Crystal record: Mg4HgTe5 (R-3m)

This crystal was modelled from Pb4HgS5 (R-3m) by replacing Pb by Mg, then replacing S by Te.

We optimised the atoms and lattice with plane-wave r2SCAN in VASP, keeping the symmetry. For comparison we relaxed it with PBEsol (VASP) and the machine-learned potential PET-MAD-S 1.6.

Computing times, on virtual CPUs of a shared Intel Xeon server
Method | k-points | One run
r2SCAN (VASP) | 9×9×9 | 3.9 min on 4 CPUs
PBEsol (VASP) | 9×9×9 | 3.4 min on 2 CPUs
MS-PBEl (VASP) | 9×9×9 | 2.5 min on 8 CPUs
revTPSS (VASP) | 9×9×9 | 6.1 min on 16 CPUs
PET-MAD-S 1.6 | n/a | under 1 s on 1 CPU
One run is the wall time to compute the 10-atom cell from scratch, at fixed geometry with those k-points, plus any analysis of its bands, orbitals and charges, which differs between methods.

A machine-learned potential finds that this structure, once disturbed, distorts and gains at least 21 meV per atom. Optical values are for the mean permittivity over polarisations, from direct transitions, broadened by 0.1 eV or more, and lack excitons, local fields and phonons. They have a k-mesh of their own (12×12×12), which can leave them a few per cent off. Free electrons have Gaussian fillings of 0.2 eV here, and an assumed damping of 0.1 eV. In tests on known metals, the reflectance of orange or red light was typically 5 points off, but up to 30 in coloured ones such as copper and gold. In tests on known crystals, the index and extinction at 193 nm were typically 0.1 off, and at times 0.6. The density of states is a broadened average over interpolated bands, and can be 20% or more from the value at the Fermi level itself.

data_Mg4HgTe5
_symmetry_space_group_name_H-M 'R-3m'
_symmetry_Int_Tables_number 166
_cell_length_a 4.225
_cell_length_b 4.225
_cell_length_c 52.123
_cell_angle_alpha 90
_cell_angle_beta 90
_cell_angle_gamma 120
loop_
_atom_site_label
_atom_site_fract_x
_atom_site_fract_y
_atom_site_fract_z
Te1 0 0 0.5
Te2 0 0 0.101
Te3 0 0 0.2979
Hg1 0 0 0
Mg1 0 0 0.1995
Mg2 0 0 0.4015

Formation energy (eV/atom): r2SCAN gives −0.759, PBEsol gives −0.638, PET-MAD-S 1.6 gives −0.789
Volume per atom (Å³): r2SCAN gives 26.86, PBEsol gives 26.22, PET-MAD-S 1.6 gives 26.97
Reflectance at 589 nm (%): r2SCAN gives 35.3, PBEsol gives 38.3
Refractive index at 589 nm: r2SCAN gives 3.72, PBEsol gives 3.92
Extinction coefficient at 193 nm: r2SCAN gives 2.49, PBEsol gives 2.51
Density of states at E_F (states/eV per atom): r2SCAN gives 0.17, PBEsol gives 0.24

It has no band gap in r2SCAN, and the states at the Fermi level are mainly Te p.

At 0 K, PBEsol finds a vibration that is very soft or unstable.